Relaxed structures: KNbO3

In KNbO3, one K atom in 6 was replaced by Ca or Rb. All runs used one cell of 30 atoms, in which the atoms and the lattice relaxed.

Ca substituting for K in KNbO3 (Amm2), 1 in 6, relaxed in r2SCAN:
30
Lattice="-3.9913 0.0012 5.6556 -3.9913 -0.0012 -5.6556 0 -8.4719 2.826" pbc="T T T"
O -3.991 -5.718 -2.863
K -3.991 -2.829 -2.843
Ca -3.991 -8.455 -2.696
O -6.026 -1.389 -1.436
O -1.956 -1.389 -1.436
O -3.991 -8.469 -0.08
K -3.991 -5.643 -0.014
Nb -5.986 -2.83 -0.02
O -3.991 -2.8 -0.018
Nb -1.996 -2.83 -0.02
K -3.991 0 -0.026
O -6.06 -1.372 1.341
O -1.923 -1.372 1.341
O -6.035 -7.091 1.395
O -1.948 -7.091 1.395
O -6 -4.231 1.387
O -1.983 -4.231 1.387
O -3.991 -5.673 2.796
Nb -5.985 -5.636 2.808
Nb -1.997 -5.636 2.808
K -3.991 -2.824 2.796
O -3.991 -0.005 2.79
O -6.051 -7.098 4.172
O -1.931 -7.098 4.172
O -5.991 -4.243 4.213
O -1.991 -4.243 4.213
Nb -5.978 -8.47 5.647
Nb -2.005 -8.47 5.647
K -3.991 -5.644 5.624
O -3.991 -2.769 5.61

Ca substituting for K in KNbO3 (Amm2), 1 in 6, relaxed in PBEsol:
30
Lattice="-3.9817 0.0005 5.6438 -3.9817 -0.0005 -5.6438 0 -8.4481 2.8211" pbc="T T T"
O -3.982 -5.7 -2.86
K -3.982 -2.823 -2.837
Ca -3.982 -8.427 -2.631
O -6.007 -1.389 -1.44
O -1.956 -1.389 -1.44
O -3.982 -8.444 -0.082
K -3.982 -5.625 -0.013
Nb -5.973 -2.822 -0.021
O -3.982 -2.789 -0.015
Nb -1.991 -2.822 -0.021
K -3.982 0 -0.026
O -6.052 -1.364 1.333
O -1.911 -1.364 1.333
O -6.016 -7.066 1.387
O -1.947 -7.066 1.387
O -5.985 -4.216 1.386
O -1.979 -4.216 1.386
O -3.982 -5.658 2.793
Nb -5.972 -5.623 2.802
Nb -1.992 -5.623 2.802
K -3.982 -2.819 2.792
Nb -5.961 0 2.818
O -3.982 -0.006 2.77
Nb -2.003 0 2.818
O -6.042 -7.08 4.16
O -1.921 -7.08 4.16
O -5.979 -4.233 4.206
O -1.984 -4.233 4.206
K -3.982 -5.628 5.613
O -3.982 -2.765 5.594

Ca substituting for K in KNbO3 (Amm2), 1 in 6, relaxed in r2SCAN+SOC:
30
Lattice="-3.9919 0.0008 5.655 -3.9919 -0.0008 -5.655 0 -8.4721 2.8263" pbc="T T T"
O -3.992 -5.717 -2.861
K -3.992 -2.829 -2.843
Ca -3.992 -8.457 -2.707
O -6.028 -1.388 -1.435
O -1.956 -1.388 -1.435
O -3.992 -8.469 -0.077
K -3.992 -5.644 -0.014
Nb -5.987 -2.831 -0.019
O -3.992 -2.799 -0.019
Nb -1.997 -2.831 -0.019
K -3.992 0 -0.026
O -6.06 -1.373 1.342
O -1.924 -1.373 1.342
O -6.037 -7.091 1.396
O -1.947 -7.091 1.396
O -6 -4.231 1.387
O -1.983 -4.231 1.387
O -3.992 -5.673 2.796
Nb -5.986 -5.637 2.809
Nb -1.997 -5.637 2.809
K -3.992 -2.824 2.796
Nb -5.979 0.001 2.82
O -3.992 -0.005 2.791
Nb -2.004 0.001 2.82
O -6.052 -7.098 4.173
O -1.932 -7.098 4.173
O -5.992 -4.243 4.213
O -1.992 -4.243 4.213
K -3.992 -5.644 5.623
O -3.992 -2.767 5.61

Rb substituting for K in KNbO3 (Amm2), 1 in 6, relaxed in r2SCAN:
30
Lattice="-3.9694 0.0024 5.7666 -3.9694 -0.0024 -5.7666 0 -8.6043 2.8798" pbc="T T T"
Rb -3.969 -0.002 -5.755
O -3.969 -5.719 -2.985
O -3.969 -0.002 -2.979
K -3.969 -2.869 -2.853
O -5.942 -1.415 -1.539
O -1.997 -1.415 -1.539
O -3.969 -2.884 -0.111
K -3.969 -5.74 0.029
K -3.969 0.001 0.034
Nb -5.952 -8.604 0.116
Nb -1.986 -8.604 0.116
Nb -5.95 -2.878 0.12
Nb -1.989 -2.878 0.12
O -5.941 -7.192 1.341
O -1.997 -7.192 1.341
O -5.949 -4.285 1.348
O -1.989 -4.285 1.348
O -5.935 -1.475 1.357
O -2.004 -1.475 1.357
O -3.969 -5.723 2.774
O -3.969 0.001 2.781
K -3.969 -2.862 2.918
Nb -5.949 -5.725 3.002
Nb -1.989 -5.725 3.002
O -5.937 -7.13 4.238
O -2.002 -7.13 4.238
O -5.951 -4.319 4.231
O -1.988 -4.319 4.231
O -3.969 -2.884 5.669
K -3.969 -5.736 5.8

Rb substituting for K in KNbO3 (Amm2), 1 in 6, relaxed in PBEsol:
30
Lattice="-3.9661 0.0001 5.7213 -3.9661 -0.0001 -5.7213 0 -8.5509 2.8605" pbc="T T T"
Rb -3.966 0 -5.714
O -3.966 -5.683 -2.954
O -3.966 0 -2.947
K -3.966 -2.85 -2.835
Nb -5.948 0 -2.759
Nb -1.984 0 -2.759
O -5.938 -1.414 -1.518
O -1.994 -1.414 -1.518
O -3.966 -2.863 -0.101
K -3.966 -5.703 0.026
K -3.966 0 0.028
Nb -5.945 -2.858 0.102
Nb -1.987 -2.858 0.102
O -5.938 -7.137 1.343
O -1.994 -7.137 1.343
O -5.944 -4.266 1.347
O -1.988 -4.266 1.347
O -5.932 -1.453 1.355
O -2 -1.453 1.355
O -3.966 -5.69 2.762
O -3.966 0 2.766
K -3.966 -2.847 2.891
Nb -5.945 -5.692 2.963
Nb -1.987 -5.692 2.963
O -5.934 -7.097 4.215
O -1.999 -7.097 4.215
O -5.947 -4.285 4.207
O -1.986 -4.285 4.207
O -3.966 -2.867 5.631
K -3.966 -5.702 5.751

Rb substituting for K in KNbO3 (Amm2), 1 in 6, relaxed in r2SCAN+SOC:
30
Lattice="-3.9697 0.0008 5.7654 -3.9697 -0.0008 -5.7654 0 -8.6039 2.8815" pbc="T T T"
Rb -3.97 -0.001 -5.754
O -3.97 -5.717 -2.983
O -3.97 -0.001 -2.978
K -3.97 -2.868 -2.852
Nb -5.953 0 -2.763
Nb -1.986 0 -2.763
O -5.942 -1.414 -1.538
O -1.997 -1.414 -1.538
O -3.97 -2.883 -0.109
K -3.97 -5.739 0.03
K -3.97 0 0.034
Nb -5.95 -2.878 0.12
Nb -1.989 -2.878 0.12
O -5.942 -7.191 1.343
O -1.997 -7.191 1.343
O -5.95 -4.285 1.349
O -1.99 -4.285 1.349
O -5.936 -1.474 1.357
O -2.004 -1.474 1.357
O -3.97 -5.723 2.776
O -3.97 0.001 2.781
K -3.97 -2.863 2.918
Nb -5.95 -5.726 3.002
Nb -1.99 -5.726 3.002
O -5.937 -7.13 4.24
O -2.002 -7.13 4.24
O -5.951 -4.319 4.232
O -1.988 -4.319 4.232
O -3.97 -2.885 5.669
K -3.97 -5.737 5.801
